Relaxed structures: MgCdSSe

Films of MgCdSSe with (11-20) faces were cut to different thicknesses. Each has the bulk's composition, and bare surfaces. Indices refer to the conventional cell of the ordered crystal (P3m1). The in-plane lattice was held at the bulk's, and all atoms relaxed.

The (11-20) surface of MgCdSSe (P3m1), 6.3 Å film, relaxed in PBEsol:
12
Lattice="6.7335 0 0 0 7.2222 0 0 0 17.1698" pbc="T T F"
Se 0.807 3.424 6.328
S 4.274 6.149 6.404
Mg 6.56 5.669 6.821
Cd 3.212 4.007 6.906
Cd 3.613 0.012 8.585
Mg 0.085 2.412 8.585
S 4.326 2.471 8.585
Se 0.906 7.162 8.585
Cd 3.212 4.007 10.264
Mg 6.56 5.669 10.349
Se 0.807 3.424 10.842
S 4.274 6.149 10.765
